Computed properties of Er2B3C2 (Cmmm)

This crystal was derived from Gd2B3C2 (Cmmm) by replacing Gd by Er.

Method
Structure relaxed by PBEsol in a DFT program. Also run on that structure: the hybrid HSE06. Relaxed separately: the machine-learned potential SevenNet-0.

Computing times, on virtual CPUs of a shared AMD EPYC server
Method | k-points | One run
PBEsol | 10×9×10 | 87 s on 4 CPUs
r2SCAN | 10×9×10 | 2.1 min on 2 CPUs
HSE06 | 10×9×10 | 4.6 min on 16 CPUs
HISS | 10×9×10 | 18 min on 16 CPUs
SevenNet-0 | n/a | under 1 s on 1 CPU
One run is the wall time to compute the 7-atom cell from scratch, at fixed geometry with those k-points, plus any analysis of its bands, orbitals and charges, which differs between methods.

The formation energy's elemental references include diamond-cubic C. PBEsol: Without U the 4f levels lie too near the Fermi level. HSE06: An open 4f shell can settle in one of several states, which need not be the lowest. HSE06 tends to make a metal's bands too wide and its moments too large, so a GGA is often nearer to measurement. The density of states is a broadened average over interpolated bands, and can be 20% or more from the value at the Fermi level itself. Bulk Er2B3C2 (Er2B3C2) was computed with parallel spins. At its relaxed geometry under PBEsol, the lower of two antiparallel starts ends within 15 meV per magnetic atom, so the true order is left open.

Properties
Property | Method and value
Formation energy (eV/atom) | PBEsol gives −0.518, SevenNet-0 gives −0.598
Spin moment per atom (μB) | PBEsol gives 0.75, HSE06 gives 0.89
Volume per atom (Å³) | PBEsol gives 11.56, SevenNet-0 gives 11.68
Bulk modulus (GPa) | SevenNet-0 gives 131
Density of states within 0.4 eV of E_F (states/eV per atom) | PBEsol gives 1.35, HSE06 gives 0.23

It has no band gap in PBEsol, and the states at the Fermi level are mainly Er f. It has none in HSE06 or HISS either.

Stability
At 0 K, SevenNet-0 finds no imaginary vibration in a supercell of 56 atoms.

Structure
The crystal is orthorhombic (Cmmm). Its primitive cell in extended XYZ format, in Å:
7
Lattice="0 3.334 0 3.5669 0 0 0 1.667 -6.8068" pbc="T T T"
B 1.783 1.667 0
B 1.783 1.667 -2.964
B 1.783 3.334 -3.843
C 1.783 1.667 -1.438
C 1.783 3.334 -5.369
Er 0 1.667 -4.972
Er 0 3.334 -1.835